Ta3Nb5N12 (Pm)

Ta3Nb5N12 was modelled from Ta2N3 (Pnma) by replacing 62.5% of the Ta by Nb in an ordered pattern.

How was it computed?
Our DFT code relaxed the cell in r2SCAN, with our DFT code's soft PAW datasets, plane waves to 500 eV, Gaussian smearing of 0.1 eV. That geometry also served for the hybrid HSE06 (our DFT code).

Computing times, on virtual CPUs of a shared AMD EPYC server
Method | k-points | One run
r2SCAN (our DFT code) | 4×12×4 | 4.3 min on 1 CPU
r2SCAN (VASP) | 4×12×4 | not given
r2SCAN+SOC (our DFT code) | 4×12×4 | 4.3 min on 4 CPUs
HSE06 (our DFT code) | 4×11×4 | 2.6 min on 8 CPUs
HISS (our DFT code) | 4×11×4 | 2.6 min on 8 CPUs
One run is the wall time to compute the 20-atom cell from scratch, at fixed geometry with those k-points, plus any analysis of its bands, orbitals and charges, which differs between methods.

HSE06 tends to make a metal's bands too wide and its moments too large, so a GGA is often nearer to measurement. The density of states is a broadened average over interpolated bands, and can be 20% or more from the value at the Fermi level itself.

What does the calculation predict?
Property | Method and value
Formation energy (eV/atom) | r2SCAN gives −1.176
Volume per atom (Å³) | r2SCAN gives 10.01
Density of states within 0.4 eV of E_F (states/eV per atom) | r2SCAN gives 0.22, HSE06 gives 0.14

It has no band gap in r2SCAN, and the states at the Fermi level are mainly Nb d, N p and Ta d. It has none in HSE06 or HISS either.

What is known of its stability?
At 0 K, the machine-learned potential PET-OMAD-S finds no imaginary vibration in a supercell of 80 atoms. Its r2SCAN energy of mixing from Ta2N3 and Nb2N3 in the Pnma structure is −7 meV/atom.

Where are the atoms?
The crystal is monoclinic (Pm). Its primitive cell in extended XYZ format, in Å:
20
Lattice="8.1941 0 -0.0795 0 2.9914 0 -0.0785 0 8.1651" pbc="T T T"
N 0.85 0.748 7.749
N 7.224 2.244 0.355
N 3.033 2.244 3.614
N 5.053 0.748 4.39
N 2.289 0.748 1.474
N 5.873 2.244 6.498
N 1.764 2.244 5.792
N 6.333 0.748 2.355
N 3.69 0.748 7.099
N 4.454 2.244 1.004
N 0.382 2.244 3.031
N 7.75 0.748 5.055
Ta 0.189 0.748 1.563
Ta 7.929 2.244 6.569
Ta 4.178 0.748 2.503
Nb 3.891 2.244 5.539
Nb 1.599 0.748 4.269
Nb 6.567 2.244 3.953
Nb 2.433 2.244 8.071
Nb 5.675 0.748 -0.03